Monoclinic Nb4MoWC2N4 from first principles

Nb4MoWC2N4 was derived from Nb2WCN2 (Amm2; itself made from NbN by substitution) by replacing 50% of the W by Mo in an ordered pattern.

r2SCAN: meta-GGA DFT (our DFT code), gave the structure
HSE06: hybrid DFT (our DFT code), relaxed for itself
PBEsol: plane-wave DFT (our DFT code), relaxed for itself

Computing times, on virtual CPUs of a shared AMD EPYC server
Method | k-points | One run
r2SCAN (our DFT code) | 8×8×4 | 1.9 min on 1 CPU
PBEsol (our DFT code) | 8×8×4 | 79 s on 1 CPU
r2SCAN+SOC (our DFT code) | 8×8×4 | 2.7 min on 4 CPUs
TM (VASP) | 8×8×4 | not given
HSE06 (our DFT code) | 8×8×4 | 2.1 min on 8 CPUs
One run is the wall time to compute the 12-atom cell from scratch, at fixed geometry with those k-points, plus any analysis of its bands, orbitals and charges, which differs between methods.

The formation energy's elemental references include diamond-cubic C. HSE06 tends to make a metal's bands too wide and its moments too large, so a GGA is often nearer to measurement. The density of states is a broadened average over interpolated bands, and can be 20% or more from the value at the Fermi level itself.

The crystal is monoclinic (Cm). Its primitive cell in POSCAR format:
Nb4MoWC2N4
1.0
2.9565 0 -2.86
2.9565 0 2.86
-1.4781 -7.6451 0
C N Nb Mo W
2 4 4 1 1
Direct
0.7772 0.7773 0.109
0.2773 0.2772 0.109
0.9451 0.9398 0.7698
0.4398 0.4451 0.7698
0.1131 0.1129 0.4521
0.6129 0.6131 0.4521
0.9711 0.4711 0.8867
0.4723 0.9723 0.8866
0.8064 0.3064 0.2242
0.3057 0.8057 0.2242
0.6397 0.1397 0.5587
0.1394 0.6394 0.5578

At 0 K, r2SCAN finds no imaginary vibration at the zone centre.

Property | r2SCAN | HSE06 | PBEsol
Formation energy (eV/atom) | −0.784 | −0.739 | −0.790
Volume per atom (Å³) | 10.77 | 10.58 | 10.58
Bulk modulus (GPa) | n/a | 358 | 345
Density of states within 0.4 eV of E_F (states/eV per atom) | 0.18 | 0.11 | 0.21
Shear modulus (GPa) | n/a | 251 | 227
Debye temperature from elasticity (K) | n/a | 769 | 731

It has no band gap in r2SCAN, and the states at the Fermi level are mainly Nb d. It has none in HSE06 either. Local-orbital LDA in the program SIESTA disagrees on the formation energy, giving −1.118 eV/atom.